Relaxed structures: TiHfN2

Hydrostatic pressure was applied to TiHfN2. The atoms and the lattice relaxed at each pressure.

TiHfN2 (R-3m), relaxed in r2SCAN (VASP):
{"group": "R-3m", "cell": {"a": 3.117, "c": 15.106}, "sites": [["Hf", "3b", 0, 0, 0.5], ["N", "6c", 0, 0, 0.2519], ["Ti", "3a", 0, 0, 0]]}

TiHfN2 (R-3m), relaxed in TM (VASP):
{"group": "R-3m", "cell": {"a": 3.112, "c": 15.096}, "sites": [["Hf", "3b", 0, 0, 0.5], ["N", "6c", 0, 0, 0.2525], ["Ti", "3a", 0, 0, 0]]}

TiHfN2 (R-3m), at 2 GPa, relaxed in r2SCAN (VASP):
{"group": "R-3m", "cell": {"a": 3.109, "c": 15.07}, "sites": [["Hf", "3b", 0, 0, 0.5], ["N", "6c", 0, 0, 0.252], ["Ti", "3a", 0, 0, 0]]}

TiHfN2 (R-3m), at 2 GPa, relaxed in PBEsol (GPAW):
{"group": "R-3m", "cell": {"a": 3.094, "c": 15.018}, "sites": [["Hf", "3b", 0, 0, 0.5], ["N", "6c", 0, 0, 0.2536], ["Ti", "3a", 0, 0, 0]]}

TiHfN2 (R-3m), at 2 GPa, relaxed in TM (VASP):
{"group": "R-3m", "cell": {"a": 3.105, "c": 15.056}, "sites": [["Hf", "3b", 0, 0, 0.5], ["N", "6c", 0, 0, 0.2526], ["Ti", "3a", 0, 0, 0]]}

TiHfN2 (R-3m), at 4 GPa, relaxed in r2SCAN (VASP):
{"group": "R-3m", "cell": {"a": 3.102, "c": 15.036}, "sites": [["Hf", "3b", 0, 0, 0.5], ["N", "6c", 0, 0, 0.2522], ["Ti", "3a", 0, 0, 0]]}

TiHfN2 (R-3m), at 4 GPa, relaxed in PBEsol (GPAW):
{"group": "R-3m", "cell": {"a": 3.087, "c": 14.985}, "sites": [["Hf", "3b", 0, 0, 0.5], ["N", "6c", 0, 0, 0.2537], ["Ti", "3a", 0, 0, 0]]}

TiHfN2 (R-3m), at 4 GPa, relaxed in TM (VASP):
{"group": "R-3m", "cell": {"a": 3.097, "c": 15.02}, "sites": [["Hf", "3b", 0, 0, 0.5], ["N", "6c", 0, 0, 0.2528], ["Ti", "3a", 0, 0, 0]]}

TiHfN2 (R-3m), at 6 GPa, relaxed in r2SCAN (VASP):
{"group": "R-3m", "cell": {"a": 3.095, "c": 15.003}, "sites": [["Hf", "3b", 0, 0, 0.5], ["N", "6c", 0, 0, 0.2523], ["Ti", "3a", 0, 0, 0]]}

TiHfN2 (R-3m), at 6 GPa, relaxed in PBEsol (GPAW):
{"group": "R-3m", "cell": {"a": 3.08, "c": 14.954}, "sites": [["Hf", "3b", 0, 0, 0.5], ["N", "6c", 0, 0, 0.2538], ["Ti", "3a", 0, 0, 0]]}

TiHfN2 (R-3m), at 6 GPa, relaxed in TM (VASP):
{"group": "R-3m", "cell": {"a": 3.091, "c": 14.993}, "sites": [["Hf", "3b", 0, 0, 0.5], ["N", "6c", 0, 0, 0.2529], ["Ti", "3a", 0, 0, 0]]}

TiHfN2 (R-3m), at 8 GPa, relaxed in r2SCAN (VASP):
{"group": "R-3m", "cell": {"a": 3.088, "c": 14.971}, "sites": [["Hf", "3b", 0, 0, 0.5], ["N", "6c", 0, 0, 0.2524], ["Ti", "3a", 0, 0, 0]]}

TiHfN2 (R-3m), at 8 GPa, relaxed in PBEsol (GPAW):
{"group": "R-3m", "cell": {"a": 3.073, "c": 14.923}, "sites": [["Hf", "3b", 0, 0, 0.5], ["N", "6c", 0, 0, 0.2539], ["Ti", "3a", 0, 0, 0]]}

TiHfN2 (R-3m), at 8 GPa, relaxed in TM (VASP):
{"group": "R-3m", "cell": {"a": 3.084, "c": 14.958}, "sites": [["Hf", "3b", 0, 0, 0.5], ["N", "6c", 0, 0, 0.253], ["Ti", "3a", 0, 0, 0]]}
